Hexagonal Pt2Ni12Si7 from first principles

The starting structure is a calculated one from the Alexandria database (agm005659735).

How was it computed?
Structure relaxed by r2SCAN in our DFT code. Relaxed separately: PBEsol (our DFT code), the machine-learned potential SevenNet-l3i5 and the hybrid HSEsol (our DFT code).

Computing times, on virtual CPUs of a shared AMD EPYC server
Method | k-points | One run
r2SCAN (our DFT code) | 4×4×11 | 2.8 min on 1 CPU
r2SCAN (VASP) | 4×4×11 | not given
PBEsol (our DFT code) | 4×4×11 | 97 s on 1 CPU
r2SCAN (our DFT code, second run) | 4×4×11 | 2.1 min on 1 CPU
HSEsol (our DFT code) | 4×4×10 | 1.9 min on 12 CPUs
HSE06 (our DFT code) | 4×4×10 | 1.7 min on 12 CPUs
SevenNet-l3i5 | n/a | 1 s on 1 CPU
PBEsol+DMFT (w2dynamics) | 12×4×4 | not given
One run is the wall time to compute the 21-atom cell from scratch, at fixed geometry with those k-points, plus any analysis of its bands, orbitals and charges, which differs between methods. DMFT's k-points and times are for primitive cells, which can have fewer atoms, and one run covers its bands and all the iterations of its loop.

The properties listed below are for a state with no moment on Ni. HSEsol tends to make a metal's bands too wide and its moments too large, so a GGA is often nearer to measurement. HSEsol is HSE06's screened hybrid on PBEsol in place of PBE. The density of states is a broadened average over interpolated bands, and can be 20% or more from the value at the Fermi level itself.

Where are the atoms?
The crystal is hexagonal (P-6). Its primitive cell in POSCAR format:
Pt2Ni12Si7
1.0
9.8989 0 0
-4.9494 8.5727 0
0 0 2.7856
Si Ni Pt
7 12 2
Direct
0.6667 0.3333 0
0.3767 0.9128 0
0.0872 0.4639 0
0.5361 0.6233 0
0.9568 0.7551 0.5
0.2449 0.2018 0.5
0.7982 0.0432 0.5
0.592 0.8844 0
0.1156 0.7076 0
0.2924 0.408 0
0.7575 0.5914 0
0.4086 0.1661 0
0.8339 0.2425 0
0.2113 0.9503 0.5
0.0497 0.261 0.5
0.739 0.7887 0.5
0.8999 0.4847 0.5
0.5153 0.4152 0.5
0.5848 0.1001 0.5
0 0 0
0.3333 0.6667 0.5

What is known of its stability?
At 0 K, PBEsol finds no imaginary vibration at the zone centre.

What does the calculation predict?
Property | r2SCAN | PBEsol | SevenNet-l3i5 | HSEsol
Formation energy (eV/atom) | −0.508 | −0.597 | −0.560 | n/a
Bulk modulus (GPa) | n/a | 221 | 207 | n/a
Density of states within 0.4 eV of E_F (states/eV per atom) | 0.41 | 0.45 | n/a | 0.21
Shear modulus (GPa) | n/a | 69 | 50 | n/a